Computed properties of Sn7GeSi4C4 (Cm)

This crystal was derived from Ge2SiC (Pmn21; itself made from C by substitution) by replacing 87.5% of the Ge by Sn in an ordered pattern.

Structure relaxed by r2SCAN in the program VASP. Relaxed separately: PBEsol (GPAW) and the machine-learned potential PET-OMat-S.

Computing times, on virtual CPUs of a shared Intel Xeon server
Method | k-points | One run
r2SCAN (VASP) | 6×6×4 | not given
PBEsol (GPAW) | 6×6×4 | 3 min on 8 CPUs
LAK (VASP) | 6×6×4 | not given
PET-OMat-S | n/a | under 1 s on 1 CPU
One run is the wall time to compute the 16-atom cell from scratch, at fixed geometry with those k-points, plus any analysis of its bands, orbitals and charges, which differs between methods.

The formation energy's elemental references include diamond-cubic C. The density of states is a broadened average over interpolated bands, and can be 20% or more from the value at the Fermi level itself.

Monoclinic, Cm (No. 8), with a = 10.502 Å, b = 6.281 Å, c = 8.978 Å, β = 90.5°
C 2a (0.6288, 0, 0.943), 2a (0.1301, 0, 0.946), 4b (0.3804, 0.251, 0.056)
Si 4b (0.2295, 0.250, 0.945), 2a (0.4799, 0, 0.057), 2a (0.9830, 0, 0.065)
Sn 4b (0.3177, 0.241, 0.318), 2a (0.5782, 0, 0.336), 2a (0.5622, 0, 0.682), 2a (0.0762, 0, 0.681), 4b (0.3226, 0.259, 0.662)
Ge 2a (0.0612, 0, 0.329)

Formation energy (eV/atom): r2SCAN gives 0.254, PBEsol gives 0.203, PET-OMat-S gives 0.214
Volume per atom (Å³): r2SCAN gives 18.51, PBEsol gives 18.27, PET-OMat-S gives 18.96
Density of states within 0.4 eV of E_F (states/eV per atom): r2SCAN gives 0.31, PBEsol gives 0.33

It has no band gap in r2SCAN.

At 0 K, PET-OMat-S finds it unstable, with imaginary vibration at the zone centre (down to 41i cm⁻¹). In r2SCAN it is unstable against its elements.